Relaxed structures: AgCu2AsS4

In AgCu2AsS4, every Cu atom was replaced by Li or Au. Each began in the structure of AgCu2AsS4, and the atoms and the lattice relaxed within its symmetry.

AgCu2AsS4 (I-42m), relaxed in PBEsol:
{"group": "I-42m", "cell": {"a": 5.446, "c": 10.225}, "sites": [["Ag", "2a", 0, 0, 0], ["As", "2b", 0, 0, 0.5], ["Cu", "4d", 0, 0.5, 0.25], ["S", "8i", 0.2316, 0.2316, 0.6349]]}

AgLi2AsS4 (I-42m), relaxed in r2SCAN:
{"group": "I-42m", "cell": {"a": 5.655, "c": 10.426}, "sites": [["Ag", "2a", 0, 0, 0], ["As", "2b", 0, 0, 0.5], ["Li", "4d", 0, 0.5, 0.25], ["S", "8i", 0.2202, 0.2202, 0.6239]]}

AgLi2AsS4 (I-42m), relaxed in PBEsol:
{"group": "I-42m", "cell": {"a": 5.549, "c": 10.536}, "sites": [["Ag", "2a", 0, 0, 0], ["As", "2b", 0, 0, 0.5], ["Li", "4d", 0, 0.5, 0.25], ["S", "8i", 0.225, 0.225, 0.6236]]}

AgAu2AsS4 (I-42m), unstable to distortion according to a learned potential, relaxed in PBEsol:
{"group": "I-42m", "cell": {"a": 5.629, "c": 10.957}, "sites": [["Ag", "2a", 0, 0, 0], ["As", "2b", 0, 0, 0.5], ["Au", "4d", 0, 0.5, 0.25], ["S", "8i", 0.2314, 0.2314, 0.6203]]}
